Relaxed structures: GeSi3

In GeSi3, one Si atom in 24 (next to 1 Ge and 3 Si) was replaced by B, Al or P. All runs used one cell of 32 atoms, in which the atoms and the lattice relaxed.

B substituting for Si (next to 1 Ge and 3 Si) in GeSi3 (P2/m), 1 in 24, relaxed in r2SCAN (our DFT code):
32
Lattice="0 -7.6988 0 4.4447 -3.8494 6.3002 -8.8703 0 6.2866" pbc="T T T"
Ge 1.098 -5.774 2.483
Si -2.176 -7.701 2.723
Si -2.176 -3.848 2.723
Ge 1.101 -1.925 2.745
Si 0.015 -7.655 3.522
Si 0.015 -3.894 3.522
Ge -3.301 -5.774 3.553
Ge -3.304 -1.925 3.555
Si 0.041 -7.699 5.883
Si -3.315 -5.774 5.936
Si 3.337 -5.774 5.922
Si 0.041 -3.849 5.883
Si -3.384 -1.925 5.928
Si 3.591 -9.624 6.006
Si -6.783 -7.507 5.983
Si -6.783 -4.041 5.983
Si -1.126 -9.624 6.633
B -7.763 -5.774 6.645
Si -7.738 -1.925 6.639
Si -4.502 -7.675 6.679
Si 2.284 -7.744 6.676
Si -1.083 -5.774 6.695
Si -4.502 -3.874 6.679
Si 2.284 -3.805 6.676
Ge -1.134 -9.624 9.022
Si -4.409 -7.698 9.023
Si -4.409 -3.85 9.023
Ge -1.151 -5.774 9.092
Ge -5.562 -5.774 9.816
Ge -5.496 -9.624 9.901
Si -2.257 -7.723 9.92
Si -2.257 -3.825 9.92

B substituting for Si (next to 1 Ge and 3 Si) in GeSi3 (P2/m), 1 in 24, relaxed in PBEsol (our DFT code):
32
Lattice="0 -7.6857 0 4.4365 -3.8429 6.29 -8.8508 0 6.2743" pbc="T T T"
Ge 1.097 -5.764 2.468
Si -2.169 -7.687 2.715
Si -2.169 -3.841 2.715
Ge 1.096 -1.921 2.739
Si 0.017 -7.636 3.517
Ge -3.293 -5.764 3.547
Si 0.017 -3.893 3.517
Ge -3.294 -1.921 3.548
Si 0.043 -7.686 5.873
Si -3.305 -5.764 5.928
Si 3.33 -5.764 5.916
Si 0.043 -3.843 5.873
Si -3.382 -1.921 5.919
Si 3.595 -9.607 6
Si -6.775 -7.485 5.976
Si -6.775 -4.043 5.976
Si -1.126 -9.607 6.615
B -7.744 -5.764 6.634
Si -7.716 -1.921 6.621
Si -4.497 -7.66 6.663
Si 2.283 -7.736 6.662
Si -1.077 -5.764 6.687
Si -4.497 -3.869 6.663
Si 2.283 -3.793 6.662
Ge -1.132 -9.607 9.003
Si -4.398 -7.685 9.003
Si -4.398 -3.843 9.003
Ge -1.151 -5.764 9.081
Ge -5.551 -5.764 9.8
Ge -5.484 -9.607 9.887
Si -2.252 -7.712 9.909
Si -2.252 -3.817 9.909

B substituting for Si (next to 1 Ge and 3 Si) in GeSi3 (P2/m), 1 in 24, relaxed in LDA (CP2K):
32
Lattice="0 -7.6151 0 4.3956 -3.8075 6.2302 -8.7699 0 6.2152" pbc="T T T"
Ge 1.09 -5.711 2.45
Si -2.153 -7.617 2.693
Si -2.153 -3.806 2.693
Ge 1.09 -1.904 2.716
Si 0.018 -7.568 3.48
Ge -3.267 -5.711 3.511
Si 0.018 -3.855 3.48
Ge -3.268 -1.904 3.512
Si 0.042 -7.615 5.816
Si 0.042 -3.807 5.816
Si 3.56 -9.519 5.94
Si -6.712 -7.418 5.918
Si -3.276 -5.711 5.868
Si 3.299 -5.711 5.856
Si -6.712 -4.005 5.918
Si -3.349 -1.904 5.859
Si -1.115 -9.519 6.558
Si 2.261 -7.664 6.6
Si -4.455 -7.59 6.601
B -7.674 -5.711 6.578
Si -1.068 -5.711 6.626
Si -4.455 -3.832 6.601
Si 2.261 -3.759 6.6
Si -7.646 -1.904 6.563
Ge -1.118 -9.519 8.921
Si -4.36 -7.615 8.921
Si -4.36 -3.808 8.921
Ge -1.135 -5.711 8.996
Ge -5.503 -5.711 9.704
Ge -5.437 -9.519 9.791
Si -2.228 -7.64 9.811
Si -2.228 -3.782 9.811

Al substituting for Si (next to 1 Ge and 3 Si) in GeSi3 (P2/m), 1 in 24, relaxed in r2SCAN (our DFT code):
32
Lattice="0 -7.7927 0 4.496 -3.8963 6.3671 -8.9882 0 6.3644" pbc="T T T"
Si -2.217 -7.79 2.763
Ge 1.089 -5.845 2.805
Si -2.217 -3.899 2.763
Ge 1.087 -1.948 2.756
Si -0.021 -7.792 3.62
Ge -3.349 -5.845 3.596
Si -0.021 -3.897 3.62
Ge -3.341 -1.948 3.593
Si -6.703 -7.837 5.945
Si -6.703 -3.852 5.945
Si 3.308 -9.741 5.981
Si -0.011 -7.792 5.977
Si -3.383 -5.845 5.994
Si 3.383 -5.845 6.004
Si -0.011 -3.897 5.977
Si -3.329 -1.948 5.996
Al -7.869 -5.845 6.731
Si -1.137 -5.845 6.714
Si -7.854 -1.948 6.728
Si -1.104 -9.741 6.761
Si -4.48 -7.813 6.762
Si 2.231 -7.788 6.76
Si -4.48 -3.876 6.762
Si 2.231 -3.901 6.76
Si -4.474 -7.791 9.137
Ge -1.134 -5.845 9.098
Si -4.474 -3.898 9.137
Ge -1.154 -9.741 9.153
Ge -5.614 -9.741 9.958
Si -2.261 -7.77 9.964
Ge -5.603 -5.845 9.977
Si -2.261 -3.919 9.964

Al substituting for Si (next to 1 Ge and 3 Si) in GeSi3 (P2/m), 1 in 24, relaxed in PBEsol (our DFT code):
32
Lattice="0 -7.7825 0 4.4907 -3.8913 6.3559 -8.9723 0 6.3495" pbc="T T T"
Ge 1.085 -1.946 2.748
Si -2.211 -7.78 2.756
Ge 1.087 -5.837 2.797
Si -2.211 -3.894 2.756
Si -0.021 -7.782 3.614
Ge -3.343 -5.837 3.588
Si -0.021 -3.891 3.614
Ge -3.335 -1.946 3.586
Si -6.688 -7.828 5.935
Si -6.688 -3.846 5.935
Si 3.303 -9.728 5.974
Si -0.009 -7.781 5.967
Si -3.38 -5.837 5.984
Si 3.381 -5.837 5.995
Si -0.009 -3.893 5.967
Si -3.317 -1.946 5.986
Si -1.097 -9.728 6.748
Si -4.47 -7.806 6.749
Si 2.229 -7.776 6.747
Al -7.854 -5.837 6.708
Si -1.137 -5.837 6.694
Si -4.47 -3.868 6.749
Si 2.229 -3.898 6.747
Si -7.839 -1.946 6.709
Ge -1.153 -9.728 9.138
Si -4.463 -7.781 9.119
Ge -1.129 -5.837 9.076
Si -4.463 -3.892 9.119
Ge -5.603 -9.728 9.937
Si -2.257 -7.758 9.945
Si -2.257 -3.916 9.945
Ge -5.592 -5.837 9.956

Al substituting for Si (next to 1 Ge and 3 Si) in GeSi3 (P2/m), 1 in 24, relaxed in LDA (CP2K):
32
Lattice="0 -7.7088 0 4.4528 -3.8544 6.2951 -8.8912 0 6.2848" pbc="T T T"
Si -2.193 -7.706 2.731
Si -2.193 -3.857 2.731
Ge 1.082 -1.927 2.725
Ge 1.088 -5.782 2.772
Ge -3.317 -5.782 3.55
Ge -3.31 -1.927 3.547
Si -0.017 -7.708 3.572
Si -0.017 -3.855 3.572
Si 3.281 -9.636 5.912
Si -6.629 -7.751 5.876
Si -0.007 -7.707 5.907
Si -3.347 -5.782 5.922
Si 3.354 -5.782 5.935
Si -0.007 -3.856 5.907
Si -6.629 -3.812 5.876
Si -3.288 -1.927 5.924
Al -7.786 -5.782 6.647
Si -1.125 -5.782 6.634
Si -7.769 -1.927 6.645
Si -1.088 -9.636 6.682
Si -4.431 -7.731 6.682
Si 2.211 -7.704 6.68
Si 2.211 -3.859 6.68
Si -4.431 -3.833 6.682
Ge -1.135 -9.636 9.049
Si -4.424 -7.708 9.033
Ge -1.115 -5.782 8.994
Si -4.424 -3.855 9.033
Ge -5.556 -9.636 9.835
Si -2.233 -7.687 9.845
Si -2.233 -3.876 9.845
Ge -5.542 -5.782 9.855

P substituting for Si (next to 1 Ge and 3 Si) in GeSi3 (P2/m), 1 in 24, relaxed in r2SCAN (our DFT code):
32
Lattice="0 -7.7759 0 4.4771 -3.8879 6.3351 -8.919 0 6.3103" pbc="T T T"
Si -2.211 -7.779 2.749
Si -2.211 -3.885 2.749
Ge 1.098 -5.832 2.775
Ge 1.101 -1.944 2.771
Si -0.025 -7.786 3.563
Ge -3.313 -5.832 3.563
Si -0.025 -3.878 3.563
Ge -3.321 -1.944 3.565
Si -6.698 -7.78 5.918
Si 0.02 -7.778 5.924
Si -6.698 -3.884 5.918
Si 0.02 -3.886 5.924
Si -3.367 -1.944 5.949
Si 3.379 -9.72 5.965
Si -3.326 -5.832 5.951
Si 3.351 -5.832 5.961
Si -1.116 -9.72 6.676
Si -4.458 -7.76 6.717
Si 2.263 -7.776 6.733
P -7.802 -5.832 6.677
Si -1.091 -5.832 6.706
Si -4.458 -3.903 6.717
Si 2.263 -3.888 6.733
Si -7.819 -1.944 6.692
Ge -1.12 -9.72 9.071
Si -4.423 -7.777 9.066
Ge -1.135 -5.832 9.108
Si -4.423 -3.887 9.066
Ge -5.518 -9.72 9.885
Si -2.245 -7.791 9.897
Ge -5.519 -5.832 9.877
Si -2.245 -3.872 9.897

P substituting for Si (next to 1 Ge and 3 Si) in GeSi3 (P2/m), 1 in 24, relaxed in PBEsol (our DFT code):
32
Lattice="0 -7.768 0 4.4694 -3.884 6.3253 -8.9002 0 6.2982" pbc="T T T"
Si -2.207 -7.771 2.743
Si -2.207 -3.881 2.743
Ge 1.096 -5.826 2.769
Ge 1.099 -1.942 2.768
Si -0.026 -7.777 3.557
Ge -3.304 -5.826 3.557
Si -0.026 -3.875 3.557
Ge -3.313 -1.942 3.56
Si -6.685 -7.768 5.908
Si 0.022 -7.77 5.914
Si -3.315 -5.826 5.942
Si -6.685 -3.884 5.908
Si 0.022 -3.882 5.914
Si -3.364 -1.942 5.94
Si 3.377 -9.71 5.958
Si 3.343 -5.826 5.953
Si -1.114 -9.71 6.659
Si -4.448 -7.75 6.704
Si 2.26 -7.769 6.722
P -7.784 -5.826 6.665
Si -1.084 -5.826 6.697
Si -4.448 -3.902 6.704
Si 2.26 -3.883 6.722
Si -7.803 -1.942 6.679
Si -4.411 -7.769 9.048
Si -4.411 -3.883 9.048
Ge -1.115 -9.71 9.051
Ge -1.134 -5.826 9.096
Ge -5.503 -9.71 9.868
Si -2.239 -7.786 9.881
Ge -5.504 -5.826 9.86
Si -2.239 -3.866 9.881

P substituting for Si (next to 1 Ge and 3 Si) in GeSi3 (P2/m), 1 in 24, relaxed in LDA (CP2K):
32
Lattice="0 -7.6931 0 4.4289 -3.8466 6.2664 -8.818 0 6.2383" pbc="T T T"
Si -2.188 -7.696 2.721
Ge 1.09 -5.77 2.746
Si -2.188 -3.844 2.721
Ge 1.093 -1.923 2.744
Si -0.023 -7.702 3.521
Ge -3.277 -5.77 3.521
Si -0.023 -3.837 3.521
Ge -3.286 -1.923 3.524
Si -6.621 -7.695 5.85
Si -6.621 -3.844 5.85
Si 3.342 -9.616 5.898
Si 0.022 -7.695 5.859
Si -3.285 -5.77 5.882
Si 3.313 -5.77 5.894
Si 0.022 -3.845 5.859
Si -3.331 -1.923 5.88
Si -1.104 -9.616 6.602
Si -4.406 -7.676 6.642
P -7.713 -5.77 6.605
Si -1.075 -5.77 6.636
Si -4.406 -3.864 6.642
Si -7.731 -1.923 6.619
Si 2.239 -7.693 6.66
Si 2.239 -3.846 6.66
Ge -1.1 -9.616 8.969
Si -4.373 -7.694 8.966
Ge -1.117 -5.77 9.011
Si -4.373 -3.846 8.966
Ge -5.456 -9.616 9.772
Si -2.215 -7.711 9.784
Ge -5.457 -5.77 9.766
Si -2.215 -3.829 9.784
